Relaxed structures: SiC

In SiC, one Si atom in 24 (site 3 of 3) was replaced by Be, Mg or Cd. All runs used one cell of 48 atoms, in which the atoms and the lattice relaxed.

SiC (P63mc), relaxed in r2SCANh (our DFT code):
{"group": "P6_3mc", "cell": {"a": 3.073, "c": 15.078}, "sites": [["C", "2a", 0, 0, 0.3744], ["C", "2b", "1/3", "2/3", 0.0415], ["C", "2b", "1/3", "2/3", 0.708], ["Si", "2a", 0, 0, 0.4997], ["Si", "2b", "1/3", "2/3", 0.1665], ["Si", "2b", "1/3", "2/3", 0.833]]}

Be substituting for Si (site 3 of 3) in SiC (P63mc), 1 in 24, relaxed in r2SCAN (our DFT code):
{"group": "P3m1", "cell": {"a": 6.149, "c": 15.116}, "sites": [["Be", "1a", 0, 0, 0.8261], ["C", "1a", 0, 0, 0.0419], ["C", "1a", 0, 0, 0.7069], ["C", "1b", "1/3", "2/3", 0.3743], ["C", "1b", "1/3", "2/3", 0.8746], ["C", "1c", "2/3", "1/3", 0.2082], ["C", "1c", "2/3", "1/3", 0.5416], ["C", "3d", 0.0003, 0.5002, 0.7075], ["C", "3d", 0.0006, 0.5003, 0.0421], ["C", "3d", 0.1667, 0.3334, 0.2084], ["C", "3d", 0.1669, 0.3339, 0.5412], ["C", "3d", 0.3334, 0.1667, 0.3745], ["C", "3d", 0.3391, 0.1695, 0.8755], ["Si", "1a", 0, 0, 0.1668], ["Si", "1b", "1/3", "2/3", 0.5002], ["Si", "1b", "1/3", "2/3", 0], ["Si", "1c", "2/3", "1/3", 0.3333], ["Si", "1c", "2/3", "1/3", 0.6669], ["Si", "3d", 0.0001, 0.5001, 0.1668], ["Si", "3d", 0.0013, 0.5007, 0.8321], ["Si", "3d", 0.1648, 0.3297, 0.6673], ["Si", "3d", "1/6", 0.3333, 0.3334], ["Si", "3d", 0.3331, 0.1665, 0.5002], ["Si", "3d", 0.3335, 0.1668, 0.9989]]}

Be substituting for Si (site 3 of 3) in SiC (P63mc), 1 in 24, relaxed in PBEsol (our DFT code):
{"group": "P3m1", "cell": {"a": 6.147, "c": 15.112}, "sites": [["Be", "1a", 0, 0, 0.8272], ["C", "1a", 0, 0, 0.0419], ["C", "1a", 0, 0, 0.7074], ["C", "1b", "1/3", "2/3", 0.3744], ["C", "1b", "1/3", "2/3", 0.8746], ["C", "1c", "2/3", "1/3", 0.2082], ["C", "1c", "2/3", "1/3", 0.5416], ["C", "3d", 0.0003, 0.5002, 0.7076], ["C", "3d", 0.0004, 0.5002, 0.0419], ["C", "3d", 0.1667, 0.3334, 0.2084], ["C", "3d", 0.1669, 0.3338, 0.5414], ["C", "3d", 0.3334, 0.1667, 0.3746], ["C", "3d", 0.3365, 0.1682, 0.8751], ["Si", "1a", 0, 0, 0.1667], ["Si", "1b", "1/3", "2/3", 0.5002], ["Si", "1b", "1/3", "2/3", 0.9998], ["Si", "1c", "2/3", "1/3", 0.3333], ["Si", "1c", "2/3", "1/3", 0.667], ["Si", "3d", 0.0001, 0.5001, 0.1666], ["Si", "3d", 0.0008, 0.5004, 0.8324], ["Si", "3d", 0.1648, 0.3296, 0.6676], ["Si", "3d", 0.1667, 0.3334, 0.3334], ["Si", "3d", 0.333, 0.1665, 0.5003], ["Si", "3d", 0.3332, 0.1666, 0.9985]]}

Be substituting for Si (site 3 of 3) in SiC (P63mc), 1 in 24, relaxed in r2SCAN+D3(BJ) (our DFT code):
{"group": "P3m1", "cell": {"a": 6.129, "c": 15.065}, "sites": [["Be", "1a", 0, 0, 0.8262], ["C", "1a", 0, 0, 0.0419], ["C", "1a", 0, 0, 0.7071], ["C", "1b", "1/3", "2/3", 0.3743], ["C", "1b", "1/3", "2/3", 0.8746], ["C", "1c", "2/3", "1/3", 0.2083], ["C", "1c", "2/3", "1/3", 0.5416], ["C", "3d", 0.0003, 0.5002, 0.7075], ["C", "3d", 0.0005, 0.5003, 0.0421], ["C", "3d", 0.1667, 0.3334, 0.2084], ["C", "3d", 0.1669, 0.3338, 0.5412], ["C", "3d", 0.3334, 0.1667, 0.3745], ["C", "3d", 0.3383, 0.1692, 0.8754], ["Si", "1a", 0, 0, 0.1668], ["Si", "1b", "1/3", "2/3", 0.5002], ["Si", "1b", "1/3", "2/3", 0.9999], ["Si", "1c", "2/3", "1/3", 0.3334], ["Si", "1c", "2/3", "1/3", 0.6669], ["Si", "3d", 0.0001, 0.5001, 0.1668], ["Si", "3d", 0.0013, 0.5006, 0.8321], ["Si", "3d", 0.1648, 0.3297, 0.6674], ["Si", "3d", 0.1667, 0.3333, 0.3335], ["Si", "3d", 0.3331, 0.1665, 0.5002], ["Si", "3d", 0.3334, 0.1667, 0.9988]]}

Mg substituting for Si (site 3 of 3) in SiC (P63mc), 1 in 24, spin-polarized, relaxed in r2SCAN (our DFT code):
{"group": "P3m1", "cell": {"a": 6.181, "c": 15.205}, "sites": [["C", "1a", 0, 0, 0.0404], ["C", "1a", 0, 0, 0.695], ["C", "1b", "1/3", "2/3", 0.3727], ["C", "1b", "1/3", "2/3", 0.8752], ["C", "1c", "2/3", "1/3", 0.2088], ["C", "1c", "2/3", "1/3", 0.5413], ["C", "3d", 0.0008, 0.5004, 0.7071], ["C", "3d", 0.0018, 0.5009, 0.0443], ["C", "3d", 0.1662, 0.3323, 0.2086], ["C", "3d", 0.168, 0.3361, 0.5392], ["C", "3d", 0.3336, 0.1668, 0.3742], ["C", "3d", 0.3696, 0.1848, 0.88], ["Mg", "1a", 0, 0, 0.8325], ["Si", "1a", 0, 0, 0.1667], ["Si", "1b", "1/3", "2/3", 0.0014], ["Si", "1b", "1/3", "2/3", 0.4972], ["Si", "1c", "2/3", "1/3", 0.3333], ["Si", "1c", "2/3", "1/3", 0.6661], ["Si", "3d", 0.0007, 0.5004, 0.1682], ["Si", "3d", 0.0027, 0.5013, 0.8314], ["Si", "3d", 0.1663, 0.3327, 0.3331], ["Si", "3d", 0.1665, 0.3329, 0.664], ["Si", "3d", 0.3333, 0.1667, 0.4991], ["Si", "3d", 0.3386, 0.1693, 0.0022]]}

Mg substituting for Si (site 3 of 3) in SiC (P63mc), 1 in 24, spin-polarized, relaxed in PBEsol (our DFT code) (doubtful):
{"group": "P3m1", "cell": {"a": 6.175, "c": 15.229}, "sites": [["C", "1a", 0, 0, 0.0412], ["C", "1a", 0, 0, 0.6942], ["C", "1b", "1/3", "2/3", 0.3724], ["C", "1b", "1/3", "2/3", 0.8756], ["C", "1c", "2/3", "1/3", 0.209], ["C", "1c", "2/3", "1/3", 0.5413], ["C", "3d", 0.0009, 0.5005, 0.707], ["C", "3d", 0.0022, 0.5011, 0.0447], ["C", "3d", 0.1661, 0.3323, 0.209], ["C", "3d", 0.1683, 0.3367, 0.5388], ["C", "3d", 0.3336, 0.1668, 0.3743], ["C", "3d", 0.3697, 0.1848, 0.8806], ["Mg", "1a", 0, 0, 0.8301], ["Si", "1a", 0, 0, 0.1671], ["Si", "1b", "1/3", "2/3", 0.0017], ["Si", "1b", "1/3", "2/3", 0.4968], ["Si", "1c", "2/3", "1/3", 0.3334], ["Si", "1c", "2/3", "1/3", 0.6659], ["Si", "3d", 0.0008, 0.5004, 0.1685], ["Si", "3d", 0.0031, 0.5016, 0.831], ["Si", "3d", 0.1661, 0.3322, 0.6634], ["Si", "3d", 0.1663, 0.3326, 0.3333], ["Si", "3d", 0.3333, 0.1666, 0.4991], ["Si", "3d", 0.3386, 0.1693, 0.0023]]}

Mg substituting for Si (site 3 of 3) in SiC (P63mc), 1 in 24, spin-polarized, relaxed in r2SCAN+D3(BJ) (our DFT code):
{"group": "P3m1", "cell": {"a": 6.161, "c": 15.155}, "sites": [["C", "1a", 0, 0, 0.0404], ["C", "1a", 0, 0, 0.6952], ["C", "1b", "1/3", "2/3", 0.3727], ["C", "1b", "1/3", "2/3", 0.8752], ["C", "1c", "2/3", "1/3", 0.2088], ["C", "1c", "2/3", "1/3", 0.5413], ["C", "3d", 0.0008, 0.5004, 0.7071], ["C", "3d", 0.0018, 0.5009, 0.0443], ["C", "3d", 0.1661, 0.3323, 0.2087], ["C", "3d", 0.168, 0.336, 0.5392], ["C", "3d", 0.3336, 0.1668, 0.3742], ["C", "3d", 0.3695, 0.1848, 0.8799], ["Mg", "1a", 0, 0, 0.8326], ["Si", "1a", 0, 0, 0.1667], ["Si", "1b", "1/3", "2/3", 0.0014], ["Si", "1b", "1/3", "2/3", 0.4972], ["Si", "1c", "2/3", "1/3", 0.3333], ["Si", "1c", "2/3", "1/3", 0.666], ["Si", "3d", 0.0007, 0.5004, 0.1682], ["Si", "3d", 0.0028, 0.5014, 0.8314], ["Si", "3d", 0.1663, 0.3326, 0.3331], ["Si", "3d", 0.1665, 0.3329, 0.664], ["Si", "3d", 0.3333, 0.1667, 0.4991], ["Si", "3d", 0.3385, 0.1693, 0.0022]]}

Cd substituting for Si (site 3 of 3) in SiC (P63mc), 1 in 24, spin-polarized, relaxed in r2SCAN (our DFT code):
{"group": "P3m1", "cell": {"a": 6.183, "c": 15.284}, "sites": [["C", "1a", 0, 0, 0.0418], ["C", "1a", 0, 0, 0.6881], ["C", "1b", "1/3", "2/3", 0.3718], ["C", "1b", "1/3", "2/3", 0.8762], ["C", "1c", "2/3", "1/3", 0.2093], ["C", "1c", "2/3", "1/3", 0.5413], ["C", "3d", 0.0009, 0.5004, 0.7072], ["C", "3d", 0.0021, 0.5011, 0.0458], ["C", "3d", 0.1661, 0.3322, 0.2093], ["C", "3d", 0.169, 0.3381, 0.5378], ["C", "3d", 0.3337, 0.1669, 0.3742], ["C", "3d", 0.3742, 0.1871, 0.8824], ["Cd", "1a", 0, 0, 0.8264], ["Si", "1a", 0, 0, 0.1676], ["Si", "1b", "1/3", "2/3", 0.0027], ["Si", "1b", "1/3", "2/3", 0.4954], ["Si", "1c", "2/3", "1/3", 0.3334], ["Si", "1c", "2/3", "1/3", 0.6659], ["Si", "3d", 0.001, 0.5005, 0.1691], ["Si", "3d", 0.0033, 0.5017, 0.8317], ["Si", "3d", 0.1663, 0.3326, 0.3331], ["Si", "3d", 0.1671, 0.3342, 0.6617], ["Si", "3d", 0.3334, 0.1667, 0.4986], ["Si", "3d", 0.3391, 0.1696, 0.0039]]}

Cd substituting for Si (site 3 of 3) in SiC (P63mc), 1 in 24, spin-polarized, relaxed in PBEsol (our DFT code):
{"group": "P3m1", "cell": {"a": 6.18, "c": 15.281}, "sites": [["C", "1a", 0, 0, 0.0419], ["C", "1a", 0, 0, 0.6883], ["C", "1b", "1/3", "2/3", 0.3717], ["C", "1b", "1/3", "2/3", 0.8763], ["C", "1c", "2/3", "1/3", 0.2093], ["C", "1c", "2/3", "1/3", 0.5414], ["C", "3d", 0.0009, 0.5005, 0.7072], ["C", "3d", 0.0023, 0.5012, 0.0457], ["C", "3d", 0.166, 0.3321, 0.2094], ["C", "3d", 0.169, 0.338, 0.5379], ["C", "3d", 0.3337, 0.1669, 0.3743], ["C", "3d", 0.3728, 0.1864, 0.8823], ["Cd", "1a", 0, 0, 0.8263], ["Si", "1a", 0, 0, 0.1676], ["Si", "1b", "1/3", "2/3", 0.0025], ["Si", "1b", "1/3", "2/3", 0.4953], ["Si", "1c", "2/3", "1/3", 0.3334], ["Si", "1c", "2/3", "1/3", 0.6659], ["Si", "3d", 0.001, 0.5005, 0.1691], ["Si", "3d", 0.0035, 0.5018, 0.8316], ["Si", "3d", 0.1662, 0.3324, 0.3332], ["Si", "3d", 0.1674, 0.3348, 0.6618], ["Si", "3d", 0.3334, 0.1667, 0.4988], ["Si", "3d", 0.339, 0.1695, 0.0039]]}

Cd substituting for Si (site 3 of 3) in SiC (P63mc), 1 in 24, spin-polarized, relaxed in r2SCAN+D3(BJ) (our DFT code):
{"group": "P3m1", "cell": {"a": 6.163, "c": 15.235}, "sites": [["C", "1a", 0, 0, 0.0418], ["C", "1a", 0, 0, 0.688], ["C", "1b", "1/3", "2/3", 0.3718], ["C", "1b", "1/3", "2/3", 0.8762], ["C", "1c", "2/3", "1/3", 0.2093], ["C", "1c", "2/3", "1/3", 0.5413], ["C", "3d", 0.0009, 0.5005, 0.7072], ["C", "3d", 0.0022, 0.5011, 0.0458], ["C", "3d", 0.1661, 0.3321, 0.2093], ["C", "3d", 0.1691, 0.3381, 0.5378], ["C", "3d", 0.3337, 0.1669, 0.3742], ["C", "3d", 0.3741, 0.187, 0.8824], ["Cd", "1a", 0, 0, 0.8264], ["Si", "1a", 0, 0, 0.1676], ["Si", "1b", "1/3", "2/3", 0.0027], ["Si", "1b", "1/3", "2/3", 0.4953], ["Si", "1c", "2/3", "1/3", 0.3334], ["Si", "1c", "2/3", "1/3", 0.6659], ["Si", "3d", 0.001, 0.5005, 0.1691], ["Si", "3d", 0.0035, 0.5017, 0.8317], ["Si", "3d", 0.1663, 0.3325, 0.3331], ["Si", "3d", 0.1672, 0.3343, 0.6617], ["Si", "3d", 0.3334, 0.1667, 0.4987], ["Si", "3d", 0.339, 0.1695, 0.004]]}

Cd substituting for Si (site 3 of 3) in SiC (P63mc), 1 in 24, spin-polarized, relaxed in HSE06 (VASP):
{"group": "P3m1", "cell": {"a": 6.169, "c": 15.255}, "sites": [["C", "1a", 0, 0, 0.0418], ["C", "1a", 0, 0, 0.6875], ["C", "1b", "1/3", "2/3", 0.3717], ["C", "1b", "1/3", "2/3", 0.8763], ["C", "1c", "2/3", "1/3", 0.2094], ["C", "1c", "2/3", "1/3", 0.5413], ["C", "3d", 0.001, 0.5005, 0.7071], ["C", "3d", 0.0022, 0.5011, 0.0459], ["C", "3d", 0.166, 0.3321, 0.2094], ["C", "3d", 0.1691, 0.3383, 0.5376], ["C", "3d", 0.3337, 0.1669, 0.3742], ["C", "3d", 0.376, 0.188, 0.8827], ["Cd", "1a", 0, 0, 0.8262], ["Si", "1a", 0, 0, 0.1676], ["Si", "1b", "1/3", "2/3", 0.0027], ["Si", "1b", "1/3", "2/3", 0.4951], ["Si", "1c", "2/3", "1/3", 0.3334], ["Si", "1c", "2/3", "1/3", 0.6658], ["Si", "3d", 0.001, 0.5005, 0.1692], ["Si", "3d", 0.0039, 0.502, 0.8316], ["Si", "3d", 0.1662, 0.3325, 0.3332], ["Si", "3d", 0.1671, 0.3343, 0.6614], ["Si", "3d", 0.3334, 0.1667, 0.4986], ["Si", "3d", 0.3392, 0.1696, 0.0043]]}

Cd substituting for Si (site 3 of 3) in SiC (P63mc), 1 in 24, spin-polarized, relaxed in r2SCANh (VASP):
{"group": "P3m1", "cell": {"a": 6.168, "c": 15.255}, "sites": [["C", "1a", 0, 0, 0.0418], ["C", "1a", 0, 0, 0.6876], ["C", "1b", "1/3", "2/3", 0.3717], ["C", "1b", "1/3", "2/3", 0.8762], ["C", "1c", "2/3", "1/3", 0.2094], ["C", "1c", "2/3", "1/3", 0.5413], ["C", "3d", 0.001, 0.5005, 0.7072], ["C", "3d", 0.0022, 0.5011, 0.0459], ["C", "3d", 0.1661, 0.3322, 0.2094], ["C", "3d", 0.1691, 0.3382, 0.5377], ["C", "3d", 0.3337, 0.1669, 0.3742], ["C", "3d", 0.3753, 0.1876, 0.8826], ["Cd", "1a", 0, 0, 0.8262], ["Si", "1a", 0, 0, 0.1677], ["Si", "1b", "1/3", "2/3", 0.0027], ["Si", "1b", "1/3", "2/3", 0.4952], ["Si", "1c", "2/3", "1/3", 0.3334], ["Si", "1c", "2/3", "1/3", 0.6659], ["Si", "3d", 0.001, 0.5005, 0.1692], ["Si", "3d", 0.0036, 0.5018, 0.8317], ["Si", "3d", 0.1663, 0.3326, 0.3331], ["Si", "3d", 0.1671, 0.3341, 0.6615], ["Si", "3d", 0.3334, 0.1667, 0.4986], ["Si", "3d", 0.3392, 0.1696, 0.0041]]}
